Computed properties of NiCuAl2 (Cm)

This crystal was modelled from AgCuAl2 (Cm; itself made from Cu by substitution) by replacing Ag by Ni.

VASP relaxed the cell in PBE, with PBE PAW potentials (Al, Ni, Cu), a 500 eV cutoff, Gaussian smearing of 0.1 eV. A copy was also relaxed with the machine-learned potential SevenNet-0.

Computing times, on virtual CPUs of a shared server
Method | k-points | One run
PBE (VASP) | 12×12×8 | 1.7 min on 1 CPU
LAK (VASP) | 12×12×8 | 9.9 min on 2 CPUs
SevenNet-0 | n/a | under 1 s on 1 CPU
One run is the wall time to compute the 4-atom cell from scratch, at fixed geometry with those k-points, plus any analysis of its bands, orbitals and charges, which differs between methods.

The properties listed below are for a state with no moment on Ni. The plasma energy is the unscreened one, from the bands' slopes on the Fermi surface, which was sampled on a fine grid of its own, and not on the k-mesh. It is not the plasmon's energy, which is shifted by transitions between bands. Among metals that have been measured, Drude fits to optical data mostly come within 10% of such values for simple and noble metals. They are up to about 40% lower for transition metals and their compounds, and lower still for strongly correlated ones. The mean over directions is a root mean square. The product ρλ of resistivity and mean free path follows from the Fermi surface alone, which was sampled on a fine grid of its own, and not on the k-mesh. It assumes one mean free path λ for all electrons, and gives neither ρ nor λ by itself. The smaller it is, the less resistivity a thin film's or wire's surfaces add. As a guide to real films it is rough: among metals that have been measured, fits to resistivity against thickness match it for some, and are larger for most, at times tenfold. The mean over directions is a harmonic one.

The crystal is monoclinic (Cm). Its primitive cell in fractional coordinates:
a, b, c = 4.695, 4.695, 4.185 Å; α, β, γ = 107.73°, 107.73°, 36.08°
Al 0.0127 0.0127 0.055
Al 0.2431 0.2431 0.7046
Cu 0.4938 0.4938 0.5397
Ni 0.7504 0.7504 0.2006

Property | Method and value
Formation energy (eV/atom) | PBE gives −0.393, SevenNet-0 gives −0.437
Volume per atom (Å³) | PBE gives 12.86, SevenNet-0 gives 12.81
Drude plasma energy (mean over directions), in eV | PBE gives 6.06
Resistivity times mean free path, ρλ (mean over directions), in 10⁻¹⁶ Ω m² | PBE gives 12.3

It has no band gap in PBE. The force field EAM has no result, as it relaxes the crystal to another structure.

At 0 K, PBE finds no imaginary vibration at the zone centre.